Relaxed structures: GaP

In GaP, one P atom in 27 was replaced by Sb or Te. All runs used one cell of 54 atoms, in which the atoms and the lattice relaxed.

Sb substituting for P in GaP (F-43m), 1 in 27, relaxed in r2SCAN:
{"group": "F-43m", "cell": {"a": 16.432}, "sites": [["Ga", "4a", 0, 0, 0], ["Ga", "16e", 0.1606, 0.1606, 0.6606], ["Ga", "16e", 0.1665, 0.1665, 0.3335], ["Ga", "24f", 0, 0, 0.3332], ["Ga", "48h", 0.0002, 0.1668, 0.1668], ["P", "16e", 0.0832, 0.0832, 0.4168], ["P", "16e", 0.0834, 0.0834, 0.0834], ["P", "24g", 0.0835, 0.25, 0.25], ["P", "48h", 0.082, 0.082, 0.7501], ["Sb", "4d", 0.25, 0.25, 0.75]]}

Sb substituting for P in GaP (F-43m), 1 in 27, relaxed in PBE:
{"group": "F-43m", "cell": {"a": 16.597}, "sites": [["Ga", "4a", 0, 0, 0], ["Ga", "16e", 0.1606, 0.1606, 0.6606], ["Ga", "16e", 0.1665, 0.1665, 0.3335], ["Ga", "24f", 0, 0, 0.3331], ["Ga", "48h", 0.0002, 0.1669, 0.1669], ["P", "16e", 0.0832, 0.0832, 0.4168], ["P", "16e", 0.0834, 0.0834, 0.0834], ["P", "24g", 0.0835, 0.25, 0.25], ["P", "48h", 0.082, 0.082, 0.7501], ["Sb", "4d", 0.25, 0.25, 0.75]]}

Sb substituting for P in GaP (F-43m), 1 in 27, relaxed in r2SCAN+rVV10:
{"group": "F-43m", "cell": {"a": 16.384}, "sites": [["Ga", "4a", 0, 0, 0], ["Ga", "16e", 0.1606, 0.1606, 0.6606], ["Ga", "16e", 0.1665, 0.1665, 0.3335], ["Ga", "24f", 0, 0, 0.3332], ["Ga", "48h", 0.0002, 0.1668, 0.1668], ["P", "16e", 0.0832, 0.0832, 0.4168], ["P", "16e", 0.0834, 0.0834, 0.0834], ["P", "24g", 0.0835, 0.25, 0.25], ["P", "48h", 0.082, 0.082, 0.7501], ["Sb", "4d", 0.25, 0.25, 0.75]]}

Te substituting for P in GaP (F-43m), 1 in 27, relaxed in r2SCAN:
{"group": "F-43m", "cell": {"a": 16.423}, "sites": [["Ga", "4a", 0, 0, 0], ["Ga", "16e", 0.1571, 0.1571, 0.6571], ["Ga", "16e", 0.1667, 0.1667, 0.3333], ["Ga", "24f", 0, 0, 0.3337], ["Ga", "48h", 0.0009, 0.1669, 0.1669], ["P", "16e", 0.0833, 0.0833, 0.4167], ["P", "16e", 0.0834, 0.0834, 0.0834], ["P", "24g", 0.0837, 0.25, 0.25], ["P", "48h", 0.0819, 0.0819, 0.751], ["Te", "4d", 0.25, 0.25, 0.75]]}

Te substituting for P in GaP (F-43m), 1 in 27, relaxed in PBE:
{"group": "F-43m", "cell": {"a": 16.644}, "sites": [["Ga", "4a", 0, 0, 0], ["Ga", "16e", 0.1573, 0.1573, 0.6573], ["Ga", "16e", 0.1666, 0.1666, 0.3334], ["Ga", "24f", 0, 0, 0.3337], ["Ga", "48h", 0.0011, 0.167, 0.167], ["P", "16e", 0.0832, 0.0832, 0.0832], ["P", "16e", 0.0833, 0.0833, 0.4167], ["P", "24g", 0.0838, 0.25, 0.25], ["P", "48h", 0.0818, 0.0818, 0.7509], ["Te", "4d", 0.25, 0.25, 0.75]]}

Te substituting for P in GaP (F-43m), 1 in 27, relaxed in r2SCAN+rVV10:
{"group": "F-43m", "cell": {"a": 16.375}, "sites": [["Ga", "4a", 0, 0, 0], ["Ga", "16e", 0.1571, 0.1571, 0.6571], ["Ga", "16e", 0.1667, 0.1667, 0.3333], ["Ga", "24f", 0, 0, 0.3337], ["Ga", "48h", 0.0009, 0.1669, 0.1669], ["P", "16e", 0.0833, 0.0833, 0.4167], ["P", "16e", 0.0834, 0.0834, 0.0834], ["P", "24g", 0.0837, 0.25, 0.25], ["P", "48h", 0.0819, 0.0819, 0.7511], ["Te", "4d", 0.25, 0.25, 0.75]]}
